Crystal record: KRbSnCl6 (P3m1)

KRbSnCl6 was built from Cs2TiCl6 (P-3m1) by replacing Cs by Rb, then replacing Ti by Sn, then replacing 50% of the Rb by K in an ordered pattern.

We optimised the atoms and lattice with plane-wave HSE06 in our DFT code, keeping the symmetry. For comparison we relaxed it with r2SCAN (our DFT code), the machine-learned potential PET-MAD-S 1.6 and r2SCAN+rVV10 (our DFT code).

Computing times, on virtual CPUs of a shared Intel Xeon server
Method | k-points | One run
HSE06 (our DFT code) | 5×5×5 | 82 s on 4 CPUs
r2SCAN (our DFT code) | 5×5×5 | 1.8 min on 1 CPU
r2SCAN+rVV10 (our DFT code) | 5×5×5 | 86 s on 1 CPU
DD-RSH-CAM (VASP) | 3×3×3 | not given
PET-MAD-S 1.6 | n/a | under 1 s on 1 CPU
One run is the wall time to compute the 9-atom cell from scratch, at fixed geometry with those k-points, plus any analysis of its bands, orbitals and charges, which differs between methods. One run of DD-RSH-CAM (VASP) leaves out the run for its permittivity.

A machine-learned potential finds that this structure, once disturbed, distorts and gains at least 24 meV per atom.

The crystal is trigonal, P3m1 (No. 156), with a = 7.151 Å, c = 6.311 Å. Its sites are Cl 3d (0.3242, 0.1621, 0.786), 3d (0.1627, 0.3254, 0.226); Sn 1a (0, 0, 0.008); K 1c (2/3, 1/3, 0.187); Rb 1b (1/3, 2/3, 0.768). Sn has 6 Cl at 2.44 to 2.45 Å.

Method | Band gap (eV) | Formation energy (eV/atom) | Volume per atom (Å³) | Harmonic-mean electron mass (m_e)
HSE06 | 4.04 | −1.561 | 31.05 | n/a
r2SCAN | 3.03 | −1.713 | 28.90 | 0.650
PET-MAD-S 1.6 | n/a | −1.717 | 28.89 | n/a
r2SCAN+rVV10 | 2.93 | −1.788 | 27.34 | 0.612

In HSE06 the gap is direct. The hybrid DD-RSH-CAM in the program VASP disagrees on the band gap, giving 6.35 eV.

At 0 K, HSE06 finds it unstable, with imaginary vibration at the zone centre (down to 27i cm⁻¹).